Relaxed structures: TaW3Si8

A uniaxial stress strained TaW3Si8 along [100]. Positive strain is tensile. Indices refer to the conventional cell of the ordered crystal (C2/m). On the tetragonal axes of the simpler crystal in which Ta and W aren't told apart, [100] is of the type <101>. The atoms and the rest of the lattice relaxed, so that the only stress is the imposed one.

TaW3Si8 (C2/m), +1% uniaxial strain along [100], relaxed in PBE (GPAW):
{"group": "C2/m", "cell": {"a": 8.676, "b": 3.233, "c": 12.589, "beta": 107.17}, "sites": [["Si", "4i", 0, 0, 0.3346], ["Si", "4i", 0.0032, 0.5, 0.1695], ["Si", "4i", 0.2476, 0, 0.9136], ["Si", "4i", 0.2486, 0, 0.5827], ["Ta", "2a", 0, 0, 0], ["W", "2d", 0, 0.5, 0.5], ["W", "4i", 0.2479, 0.5, 0.7465]]}

TaW3Si8 (C2/m), +2% uniaxial strain along [100], relaxed in PBE (GPAW):
{"group": "C2/m", "cell": {"a": 8.762, "b": 3.223, "c": 12.593, "beta": 107.32}, "sites": [["Si", "4i", 0.0002, 0, 0.6654], ["Si", "4i", 0.0036, 0.5, 0.1697], ["Si", "4i", 0.2477, 0, 0.9137], ["Si", "4i", 0.2483, 0, 0.5827], ["Ta", "2a", 0, 0, 0], ["W", "2d", 0, 0.5, 0.5], ["W", "4i", 0.2478, 0.5, 0.7465]]}

TaW3Si8 (C2/m), +3% uniaxial strain along [100], relaxed in PBE (GPAW):
{"group": "C2/m", "cell": {"a": 8.848, "b": 3.215, "c": 12.596, "beta": 107.48}, "sites": [["Si", "4i", 0.0004, 0, 0.6654], ["Si", "4i", 0.004, 0.5, 0.1698], ["Si", "4i", 0.2477, 0, 0.9138], ["Si", "4i", 0.248, 0, 0.5827], ["Ta", "2a", 0, 0, 0], ["W", "2d", 0, 0.5, 0.5], ["W", "4i", 0.2478, 0.5, 0.7464]]}

TaW3Si8 (C2/m), +3% uniaxial strain along [100], other dimensions held, relaxed in PBE (GPAW):
{"group": "C2/m", "cell": {"a": 8.848, "b": 3.242, "c": 12.619, "beta": 107.53}, "sites": [["Si", "4i", 0.0005, 0, 0.6653], ["Si", "4i", 0.0041, 0.5, 0.1697], ["Si", "4i", 0.2478, 0, 0.9137], ["Si", "4i", 0.2479, 0, 0.5828], ["Ta", "2a", 0, 0, 0], ["W", "2d", 0, 0.5, 0.5], ["W", "4i", 0.2478, 0.5, 0.7464]]}
